Relaxed structures: Mg5In

Films of Mg5In with (10-10) faces were cut to different thicknesses. Each has the bulk's composition, and bare surfaces. Indices refer to the conventional cell of the ordered crystal (R32). On the hexagonal axes of the simpler crystal in which Mg and In aren't told apart, (10-10) is of the type {11-20}. The in-plane lattice was held at the bulk's, and all atoms relaxed.

Mg5In (R32), relaxed in r2SCAN:
{"group": "R32", "cell": {"a": 5.501, "c": 15.445}, "sites": [["In", "3b", 0, 0, 0.5], ["Mg", "6c", 0, 0, 0.1671], ["Mg", "9d", 0, 0.666, 0]]}

The (10-10) surface of Mg5In (R32), 4.7 Å film, relaxed in r2SCAN:
18
Lattice="5.5007 0 0 0 15.4455 0 0 0 16.1634" pbc="T T F"
Mg 0.962 5.111 6.522
Mg 2.709 7.739 6.488
Mg 0.897 10.291 6.509
Mg 2.695 12.855 6.549
Mg 1.026 0.061 6.577
In 2.724 2.598 6.583
Mg 5.461 7.714 8.023
Mg 3.72 0.027 8.076
Mg 5.461 2.583 8.14
Mg 3.72 5.149 8.082
Mg 3.72 10.27 8.088
In 5.4 12.871 8.082
Mg 0.962 5.186 9.642
In 2.724 7.699 9.58
Mg 1.026 10.236 9.587
Mg 2.695 12.888 9.614
Mg 0.897 0.006 9.654
Mg 2.709 2.558 9.675

The (10-10) surface of Mg5In (R32), 4.7 Å film, relaxed in PBEsol:
18
Lattice="5.4915 0 0 0 15.4241 0 0 0 16.1634" pbc="T T F"
Mg 0.947 5.106 6.509
Mg 2.722 7.722 6.477
Mg 0.883 10.271 6.485
Mg 2.704 12.835 6.537
Mg 1.006 0.049 6.573
In 2.73 2.589 6.589
Mg 5.458 7.704 8.036
Mg 3.708 0.024 8.079
Mg 5.458 2.579 8.127
Mg 3.71 5.141 8.082
Mg 3.708 10.259 8.085
In 5.395 12.853 8.082
In 2.73 7.694 9.574
Mg 1.006 10.234 9.591
Mg 2.704 12.872 9.626
Mg 0.883 0.012 9.679
Mg 2.722 2.56 9.686
Mg 0.947 5.176 9.655

The (10-10) surface of Mg5In (R32), 6.3 Å film, relaxed in r2SCAN:
24
Lattice="5.5007 0 0 0 15.4455 0 0 0 17.7439" pbc="T T F"
Mg 0.982 5.15 6.488
Mg 1.032 0.073 6.572
Mg 2.74 7.739 6.55
Mg 0.96 10.352 6.603
Mg 2.713 12.938 6.62
In 2.632 2.651 6.669
Mg 5.391 2.6 7.957
Mg 3.706 5.168 8.016
Mg 5.484 7.722 7.977
Mg 3.714 10.304 8.024
In 5.434 12.912 7.975
Mg 3.716 0.059 8.063
Mg 0.966 5.09 9.681
Mg 0.964 10.29 9.72
Mg 0.955 15.426 9.728
Mg 2.641 2.549 9.787
In 2.683 7.682 9.769
Mg 2.734 12.872 9.767
In 5.383 2.498 11.075
Mg 5.463 7.656 11.124
Mg 3.71 10.242 11.141
Mg 3.782 5.076 11.172
Mg 5.491 12.855 11.194
Mg 3.733 15.444 11.255

The (10-10) surface of Mg5In (R32), 6.3 Å film, relaxed in PBEsol:
24
Lattice="5.4915 0 0 0 15.4241 0 0 0 17.7439" pbc="T T F"
Mg 0.968 5.164 6.476
Mg 2.746 7.733 6.523
Mg 1.014 0.042 6.587
Mg 0.949 10.339 6.582
Mg 2.723 12.907 6.613
In 2.626 2.65 6.738
Mg 5.378 2.597 7.916
Mg 3.708 5.178 7.996
Mg 5.482 7.721 7.974
Mg 3.703 10.286 8.023
In 5.429 12.882 8.003
Mg 3.714 0.046 8.067
Mg 0.968 5.095 9.677
In 2.683 7.683 9.741
Mg 0.957 10.279 9.721
Mg 0.963 15.387 9.748
Mg 2.633 2.544 9.827
Mg 2.736 12.844 9.77
In 5.372 2.491 11.006
Mg 5.469 7.659 11.131
Mg 3.76 5.099 11.157
Mg 3.695 10.227 11.162
Mg 0 12.832 11.221
Mg 3.714 15.402 11.268

The (10-10) surface of Mg5In (R32), 7.9 Å film, relaxed in r2SCAN:
30
Lattice="5.5007 0 0 0 15.4455 0 0 0 19.3245" pbc="T T F"
Mg 0.983 5.142 6.51
Mg 2.738 7.73 6.494
Mg 2.714 12.878 6.512
Mg 1.036 0.026 6.566
Mg 0.99 10.33 6.564
In 2.62 2.614 6.652
Mg 3.709 0.013 8.013
Mg 5.403 2.579 8.019
Mg 3.697 5.169 8.005
Mg 5.496 7.731 7.984
Mg 3.716 10.293 8.022
In 5.45 12.892 7.965
Mg 0.943 5.127 9.642
Mg 2.697 12.872 9.611
Mg 0.908 0 9.662
Mg 2.697 2.573 9.713
In 2.719 7.723 9.662
Mg 0.943 10.318 9.683
Mg 3.716 5.153 11.302
Mg 5.496 7.715 11.34
Mg 3.697 10.277 11.319
Mg 5.403 12.866 11.305
Mg 3.709 15.433 11.311
In 5.45 2.553 11.359
In 2.62 12.832 12.672
Mg 2.714 2.567 12.812
Mg 0.99 5.116 12.76
Mg 2.738 7.716 12.83
Mg 0.983 10.304 12.815
Mg 1.036 15.419 12.758

The (10-10) surface of Mg5In (R32), 7.9 Å film, relaxed in PBEsol:
30
Lattice="5.4915 0 0 0 15.4241 0 0 0 19.3245" pbc="T T F"
Mg 0.969 5.139 6.5
Mg 2.732 7.721 6.487
Mg 2.723 12.864 6.512
Mg 1.021 0.027 6.555
Mg 0.979 10.321 6.564
In 2.628 2.617 6.658
Mg 3.702 0.015 8.019
Mg 5.403 2.578 8.01
Mg 3.693 5.164 8.007
Mg 5.483 7.722 7.994
Mg 3.706 10.281 8.035
In 5.445 12.879 7.99
Mg 0.94 5.124 9.636
Mg 2.697 12.852 9.616
Mg 0.915 0 9.662
Mg 2.697 2.572 9.708
In 2.711 7.712 9.662
Mg 0.94 10.3 9.689
In 5.445 2.545 11.334
Mg 3.706 5.143 11.289
Mg 5.483 7.702 11.331
Mg 3.693 10.26 11.318
Mg 5.403 12.846 11.315
Mg 3.702 15.409 11.306
In 2.628 12.807 12.667
Mg 2.723 2.561 12.812
Mg 0.979 5.103 12.76
Mg 2.732 7.703 12.837
Mg 0.969 10.286 12.825
Mg 1.021 15.397 12.77

The (10-10) surface of Mg5In (R32), 9.5 Å film, relaxed in r2SCAN:
36
Lattice="5.5007 0 0 0 15.4455 0 0 0 20.905" pbc="T T F"
Mg 1.031 0.015 6.535
Mg 1.034 5.135 6.51
Mg 2.741 7.732 6.485
Mg 0.981 10.322 6.546
Mg 2.688 12.876 6.518
In 2.644 2.585 6.621
Mg 3.699 0.007 8.001
Mg 5.423 2.571 8.011
Mg 3.712 5.166 8.007
Mg 0.005 7.729 7.992
Mg 3.696 10.285 8.033
In 5.433 12.886 8.003
Mg 0.922 0.019 9.649
Mg 2.713 2.583 9.694
Mg 0.95 5.129 9.654
In 2.701 7.706 9.665
Mg 0.929 10.305 9.672
Mg 2.706 12.871 9.662
In 5.451 2.591 11.24
Mg 5.463 7.714 11.211
Mg 5.456 12.871 11.243
Mg 3.679 15.438 11.233
Mg 3.7 5.168 11.251
Mg 3.672 10.278 11.256
Mg 0.946 0.012 12.872
Mg 2.756 2.568 12.913
Mg 0.962 5.131 12.898
Mg 2.672 7.726 12.894
Mg 0.949 10.29 12.904
In 2.683 12.856 12.902
In 5.394 7.712 14.284
Mg 5.491 2.565 14.42
Mg 3.784 5.162 14.395
Mg 3.781 10.282 14.37
Mg 5.438 12.866 14.387
Mg 3.731 15.421 14.359

The (10-10) surface of Mg5In (R32), 9.5 Å film, relaxed in PBEsol:
36
Lattice="5.4915 0 0 0 15.4241 0 0 0 20.905" pbc="T T F"
Mg 1.015 0.016 6.533
Mg 1.024 5.124 6.512
Mg 2.734 7.719 6.483
Mg 0.972 10.301 6.543
Mg 2.687 12.858 6.522
In 2.648 2.577 6.637
Mg 3.692 0.006 8.008
Mg 5.42 2.566 8.019
Mg 3.706 5.157 8.011
Mg 0.004 7.717 7.993
Mg 3.687 10.268 8.031
In 5.428 12.867 8.014
Mg 0.924 0.02 9.654
Mg 2.711 2.581 9.7
Mg 0.946 5.123 9.659
In 2.699 7.7 9.66
Mg 0.926 10.289 9.673
Mg 2.709 12.852 9.668
In 5.445 2.583 11.245
Mg 3.692 5.16 11.246
Mg 5.457 7.701 11.205
Mg 5.455 12.855 11.237
Mg 3.671 15.417 11.232
Mg 3.67 10.263 11.251
Mg 0.941 0.014 12.874
Mg 2.75 2.566 12.912
Mg 0.96 5.126 12.894
Mg 2.675 7.717 12.886
Mg 0.946 10.277 12.897
In 2.682 12.84 12.891
In 5.394 7.706 14.268
Mg 5.48 2.564 14.422
Mg 3.77 5.159 14.393
Mg 3.761 10.267 14.372
Mg 5.432 12.849 14.383
Mg 3.718 15.406 14.362
